Relaxed structures: AgScSe2

A uniaxial stress strained AgScSe2 along [110]. Positive strain is tensile. Indices refer to the conventional cell of the ordered crystal (I41/amd). The atoms and the rest of the lattice relaxed, so that the only stress is the imposed one.

AgScSe2 (I41/amd), -2% uniaxial strain along [110], relaxed in PBE (GPAW):
{"group": "Fddd", "origin": 2, "cell": {"a": 7.597, "b": 7.823, "c": 12.227}, "sites": [["Ag", "8b", 0.125, 0.125, 0.625], ["Sc", "8a", 0.125, 0.125, 0.125], ["Se", "16g", 0.125, 0.125, 0.3463]]}

AgScSe2 (I41/amd), -1% uniaxial strain along [110], relaxed in PBE (GPAW):
{"group": "Fddd", "origin": 2, "cell": {"a": 7.675, "b": 7.789, "c": 12.15}, "sites": [["Ag", "8b", 0.125, 0.125, 0.625], ["Sc", "8a", 0.125, 0.125, 0.125], ["Se", "16g", 0.125, 0.125, 0.3476]]}

AgScSe2 (I41/amd), +1% uniaxial strain along [110], relaxed in PBE (GPAW):
{"group": "Fddd", "origin": 2, "cell": {"a": 7.715, "b": 7.83, "c": 12.028}, "sites": [["Ag", "8a", 0.125, 0.125, 0.125], ["Sc", "8b", 0.125, 0.125, 0.625], ["Se", "16g", 0.125, 0.125, 0.4005]]}

AgScSe2 (I41/amd), +2% uniaxial strain along [110], relaxed in PBE (GPAW):
{"group": "Fddd", "origin": 2, "cell": {"a": 7.677, "b": 7.907, "c": 11.974}, "sites": [["Ag", "8a", 0.125, 0.125, 0.125], ["Sc", "8b", 0.125, 0.125, 0.625], ["Se", "16g", 0.125, 0.125, 0.3996]]}

AgScSe2 (I41/amd), +2% uniaxial strain along [110], other dimensions held, relaxed in PBE (GPAW):
{"group": "Fddd", "origin": 2, "cell": {"a": 7.752, "b": 7.907, "c": 12.087}, "sites": [["Ag", "8a", 0.125, 0.125, 0.125], ["Sc", "8b", 0.125, 0.125, 0.625], ["Se", "16g", 0.125, 0.125, 0.4011]]}
